Relaxed structures: GeTiO4

In GeTiO4, every Ti atom was replaced by Sn or Hf. Each began in the structure of GeTiO4, and the atoms and the lattice relaxed within its symmetry.

GeSnO4 (Cmmm), held on the lattice of GeTiO4, relaxed in PBE (VASP):
{"group": "Cmmm", "cell": {"a": 6.478, "b": 6.505, "c": 2.92}, "sites": [["Ge", "2c", 0, 0.5, 0.5], ["O", "4h", 0.211, 0, 0.5], ["O", "4i", 0, 0.3152, 0], ["Sn", "2a", 0, 0, 0]]}
